Crystal record: In3Sn2PbSb3 (R3)

In3Sn2PbSb3 was derived from InSnSb (P3m1) by replacing 33.3% of the Sn by Pb in an ordered pattern.

Our DFT code relaxed the cell in r2SCAN, with our DFT code's soft PAW datasets, plane waves to 500 eV, Gaussian smearing of 0.1 eV. A copy was also relaxed with the hybrid HSE06 (our DFT code), PBEsol (our DFT code) and the machine-learned potential MACE-MPA-0.

Computing times, on virtual CPUs of a shared AMD EPYC server
Method | k-points | One run
r2SCAN (our DFT code) | 5×5×5 | 93 s on 1 CPU
PBEsol (our DFT code) | 5×5×5 | 55 s on 1 CPU
revTPSS (VASP) | 5×5×5 | not given
r2SCAN-L (VASP) | 5×5×5 | not given
HSE06 (our DFT code) | 5×5×5 | 86 s on 6 CPUs
MACE-MPA-0 | n/a | under 1 s on 1 CPU
One run is the wall time to compute the 9-atom cell from scratch, at fixed geometry with those k-points, plus any analysis of its bands, orbitals and charges, which differs between methods.

HSE06 tends to make a metal's bands too wide and its moments too large, so a GGA is often nearer to measurement. The density of states is a broadened average over interpolated bands, and can be 20% or more from the value at the Fermi level itself.

Trigonal, R3 (No. 146, hexagonal axes), with a = 7.503 Å, c = 16.509 Å
In 9b (0.3199, 0.3310, 0.3312)
Pb 3a (0, 0, 0.1183)
Sn 3a (0, 0, 0.4559), 3a (0, 0, 0.7873)
Sb 9b (0.3434, 0.0028, 0.2239)

Formation energy (eV/atom): r2SCAN gives −0.025, HSE06 gives 0.006, PBEsol gives −0.006, MACE-MPA-0 gives 0.005
Volume per atom (Å³): r2SCAN gives 29.81, HSE06 gives 29.82, PBEsol gives 28.73, MACE-MPA-0 gives 30.78
Bulk modulus (GPa): HSE06 gives 34, PBEsol gives 42, MACE-MPA-0 gives 28
Density of states within 0.4 eV of E_F (states/eV per atom): r2SCAN gives 0.37, HSE06 gives 0.33, PBEsol gives 0.39
Shear modulus (GPa): HSE06 gives 18, PBEsol gives 18, MACE-MPA-0 gives 12
Debye temperature from elasticity (K): HSE06 gives 170, PBEsol gives 171, MACE-MPA-0 gives 137

It has no band gap in r2SCAN. It has none in HSE06 either.

At 0 K, r2SCAN finds no imaginary vibration at the zone centre, though MACE-MPA-0 finds a vibration that is very soft or unstable. Its r2SCAN energy of mixing from InSnSb and InPbSb in the P3m1 structure is +4 meV/atom.